Crystal record: In6SbAs5 (P31m)

In6SbAs5 was derived from InSb (F-43m) by relaxing it anew from a structure of space group Cmc21, then replacing 83.3% of the Sb by As in an ordered pattern.

Method
We optimised the atoms and lattice with plane-wave PBEsol in VASP, keeping the symmetry. We then ran the hybrid HSEsol (VASP) on the result. For comparison we relaxed it with the machine-learned potential MACE-MPA-0.

Computing times, on virtual CPUs of a shared server
Method | k-points | One run
PBEsol (VASP) | 4×4×4 | 3.9 min on 1 CPU
HSEsol (VASP) | 2×2×2 | 9.1 min on 2 CPUs
MACE-MPA-0 | n/a | under 1 s on 1 CPU
One run is the wall time to compute the 12-atom cell from scratch, at fixed geometry with those k-points, plus any analysis of its bands, orbitals and charges, which differs between methods.

Structure
Trigonal, P31m (No. 157), with a = 7.529 Å, c = 7.147 Å
In 3c (0, 0.3496, 0.493), 2b (1/3, 2/3, 0.991), 1a (0, 0, 0.968)
As 3c (0, 0.3382, 0.863), 2b (1/3, 2/3, 0.362)
Sb 1a (0, 0, 0.361)

Properties
Method | Band gap (eV) | Formation energy (eV/atom) | Volume per atom (Å³) | Bulk modulus (GPa)
PBEsol | 0.00 | −0.161 | 29.24 | n/a
HSEsol | 0.27 | n/a | n/a | n/a
MACE-MPA-0 | n/a | −0.227 | 30.69 | 49

It has no band gap in PBEsol.

Stability
At 0 K, MACE-MPA-0 finds no imaginary vibration at the zone centre. Its PBEsol energy of mixing from InSb and InAs in the P63mc structure is +7 meV/atom.